Relaxed structures: Pt3TeS2Se3

One point defect at a time was put into Pt3TeS2Se3: S vacancy (site 1 of 2); Se vacancy (site 3 of 3); Pt vacancy (next to 3 Se and 3 Te). The perfect cell has 36 atoms. Its lattice was held, and the atoms relaxed.

Pt3TeS2Se3 (P3m1), relaxed in r2SCAN+D3(BJ):
{"group": "P3m1", "cell": {"a": 3.715, "c": 15.692}, "sites": [["Pt", "1b", "1/3", "2/3", 0.0216], ["Pt", "1b", "1/3", "2/3", 0.334], ["Pt", "1b", "1/3", "2/3", 0.6476], ["S", "1a", 0, 0, 0.2611], ["S", "1c", "2/3", "1/3", 0.4067], ["Se", "1a", 0, 0, 0.5648], ["Se", "1c", "2/3", "1/3", 0.1073], ["Se", "1c", "2/3", "1/3", 0.7309], ["Te", "1a", 0, 0, 0.9261]]}

Pt3TeS2Se3 (P3m1), relaxed in rVV10:
{"group": "P3m1", "cell": {"a": 3.806, "c": 15.515}, "sites": [["Pt", "1b", "1/3", "2/3", 0.018], ["Pt", "1b", "1/3", "2/3", 0.3342], ["Pt", "1b", "1/3", "2/3", 0.6511], ["S", "1a", 0, 0, 0.2593], ["S", "1c", "2/3", "1/3", 0.409], ["Se", "1a", 0, 0, 0.5654], ["Se", "1c", "2/3", "1/3", 0.1062], ["Se", "1c", "2/3", "1/3", 0.7367], ["Te", "1a", 0, 0, 0.92]]}

A neutral S vacancy (site 1 of 2) in Pt3TeS2Se3 (P3m1), 36-atom cell, relaxed in r2SCAN+D3(BJ):
{"group": "P3m1", "cell": {"a": 7.431, "c": 15.692}, "sites": [["Pt", "1c", "2/3", "1/3", 0.0256], ["Pt", "1c", "2/3", "1/3", 0.3343], ["Pt", "1c", "2/3", "1/3", 0.6422], ["Pt", "3d", 0.1667, 0.3333, 0.0239], ["Pt", "3d", 0.1668, 0.3335, 0.6435], ["Pt", "3d", 0.1687, 0.3374, 0.3376], ["S", "1b", "1/3", "2/3", 0.4162], ["S", "3d", 0.0045, 0.5023, 0.2639], ["S", "3d", 0.3251, 0.1625, 0.4036], ["Se", "1a", 0, 0, 0.5607], ["Se", "1b", "1/3", "2/3", 0.1092], ["Se", "1b", "1/3", "2/3", 0.7277], ["Se", "3d", 0.0029, 0.5015, 0.5601], ["Se", "3d", 0.3303, 0.1652, 0.1109], ["Se", "3d", 0.3338, 0.1669, 0.7263], ["Te", "1a", 0, 0, 0.9283], ["Te", "3d", 0.5009, 0.0018, 0.929]]}

A neutral S vacancy (site 1 of 2) in Pt3TeS2Se3 (P3m1), 36-atom cell, relaxed in rVV10:
{"group": "P3m1", "cell": {"a": 7.611, "c": 15.515}, "sites": [["Pt", "1c", "2/3", "1/3", 0.0202], ["Pt", "1c", "2/3", "1/3", 0.3336], ["Pt", "1c", "2/3", "1/3", 0.6479], ["Pt", "3d", 0.1666, 0.3333, 0.019], ["Pt", "3d", 0.1668, 0.3336, 0.6492], ["Pt", "3d", 0.1682, 0.3363, 0.3365], ["S", "1b", "1/3", "2/3", 0.4203], ["S", "3d", 0.0056, 0.5028, 0.2619], ["S", "3d", 0.3233, 0.1617, 0.404], ["Se", "1a", 0, 0, 0.5633], ["Se", "1b", "1/3", "2/3", 0.1068], ["Se", "1b", "1/3", "2/3", 0.7356], ["Se", "3d", 0.0037, 0.5018, 0.5627], ["Se", "3d", 0.3308, 0.1654, 0.1085], ["Se", "3d", 0.3336, 0.1668, 0.7341], ["Te", "1a", 0, 0, 0.921], ["Te", "3d", 0.5005, 0.001, 0.9216]]}

A neutral Se vacancy (site 3 of 3) in Pt3TeS2Se3 (P3m1), 36-atom cell, relaxed in r2SCAN+D3(BJ):
{"group": "P3m1", "cell": {"a": 7.431, "c": 15.692}, "sites": [["Pt", "1b", "1/3", "2/3", 0.0159], ["Pt", "1b", "1/3", "2/3", 0.3374], ["Pt", "1b", "1/3", "2/3", 0.649], ["Pt", "3d", 0.3332, 0.1666, 0.0183], ["Pt", "3d", 0.3334, 0.1667, 0.3361], ["Pt", "3d", 0.3357, 0.1679, 0.6467], ["S", "1a", 0, 0, 0.4089], ["S", "1c", "2/3", "1/3", 0.2625], ["S", "3d", 0.167, 0.334, 0.2638], ["S", "3d", 0.5016, 0.0033, 0.4098], ["Se", "1a", 0, 0, 0.1045], ["Se", "1c", "2/3", "1/3", 0.5622], ["Se", "3d", 0.002, 0.501, 0.1033], ["Se", "3d", 0.1644, 0.3287, 0.5686], ["Se", "3d", 0.5008, 0.0016, 0.7319], ["Te", "1c", "2/3", "1/3", 0.9233], ["Te", "3d", 0.1649, 0.3298, 0.9215]]}

A neutral Se vacancy (site 3 of 3) in Pt3TeS2Se3 (P3m1), 36-atom cell, relaxed in rVV10:
{"group": "P3m1", "cell": {"a": 7.611, "c": 15.515}, "sites": [["Pt", "1b", "1/3", "2/3", 0.0137], ["Pt", "1b", "1/3", "2/3", 0.3366], ["Pt", "1b", "1/3", "2/3", 0.6526], ["Pt", "3d", 0.3334, 0.1667, 0.0164], ["Pt", "3d", 0.3334, 0.1667, 0.3353], ["Pt", "3d", 0.3345, 0.1673, 0.6502], ["S", "1a", 0, 0, 0.4102], ["S", "1c", "2/3", "1/3", 0.2596], ["S", "3d", 0.1668, 0.3336, 0.2611], ["S", "3d", 0.502, 0.004, 0.4111], ["Se", "1a", 0, 0, 0.1048], ["Se", "1c", "2/3", "1/3", 0.5621], ["Se", "3d", 0.002, 0.501, 0.1036], ["Se", "3d", 0.164, 0.328, 0.5698], ["Se", "3d", 0.5011, 0.0022, 0.7373], ["Te", "1c", "2/3", "1/3", 0.9188], ["Te", "3d", 0.1646, 0.3292, 0.9168]]}

A neutral Pt vacancy (next to 3 Se and 3 Te) in Pt3TeS2Se3 (P3m1), 36-atom cell, relaxed in r2SCAN+D3(BJ):
35
Lattice="7.4308 0 0 -3.7154 6.4352 0 0 0 15.6917" pbc="T T T"
Pt -1.953 5.504 0.405
Pt 3.812 2.233 0.457
Pt 1.737 5.367 0.471
Se -0.145 4.124 1.519
Se 1.744 1.29 1.562
Se 3.683 4.376 1.783
Se 5.38 0.958 1.923
S -0.024 6.428 4.008
S 1.818 3.199 4.078
S 5.521 3.21 4.096
S 3.688 6.427 4.089
Pt -0.04 2.136 5.225
Pt 3.672 2.134 5.215
Pt -1.904 5.349 5.236
Pt 1.824 5.352 5.219
S 1.829 1.044 6.345
S 5.531 1.064 6.348
S -0.04 4.302 6.34
S 3.633 4.24 6.395
Se 1.857 3.21 8.827
Se 5.58 3.202 8.813
Se 0.025 6.42 8.816
Se 3.715 6.419 8.825
Pt 0.002 2.131 10.124
Pt 3.724 2.13 10.105
Pt 1.868 5.348 10.134
Pt -1.841 5.35 10.097
Se 1.862 1.059 11.427
Se 5.569 1.071 11.445
Se -0.005 4.274 11.437
Se 3.759 4.265 11.401
Te 2.325 3.521 14.369
Te 3.587 6.242 14.49
Te 3.666 0.101 14.628
Te -1.337 3.085 15.065

A neutral Pt vacancy (next to 3 Se and 3 Te) in Pt3TeS2Se3 (P3m1), 36-atom cell, relaxed in rVV10:
35
Lattice="7.6111 0 0 -3.8056 6.5914 0 0 0 15.515" pbc="T T T"
Pt 1.812 5.425 0.207
Pt 3.841 2.189 0.334
Pt -2.013 5.607 0.279
Se -0.144 4.102 1.321
Se 1.796 1.23 1.576
Se 3.744 4.426 1.623
Se 5.475 0.872 1.783
S 3.816 0.026 3.915
S 1.886 3.292 3.997
S 5.684 3.302 4.013
S 3.806 6.585 4.014
Pt -0.016 2.199 5.165
Pt 3.789 2.202 5.158
Pt -1.927 5.486 5.172
Pt 1.893 5.493 5.161
S 1.902 1.075 6.301
S 5.688 1.101 6.313
S -0.018 4.423 6.296
S 3.739 4.35 6.367
Se 0.019 0.007 8.813
Se 3.858 0.023 8.781
Se -1.892 3.323 8.803
Se 1.925 3.327 8.811
Pt 0.015 2.217 10.126
Pt 3.825 2.216 10.123
Pt -1.87 5.518 10.111
Pt 1.925 5.514 10.15
Se 1.919 1.112 11.439
Se 5.718 1.132 11.472
Se 0.012 4.411 11.456
Se 3.847 4.41 11.498
Te 2.13 3.324 14.07
Te 3.735 0.031 14.262
Te 7.524 0.145 14.312
Te -1.525 3.175 14.672
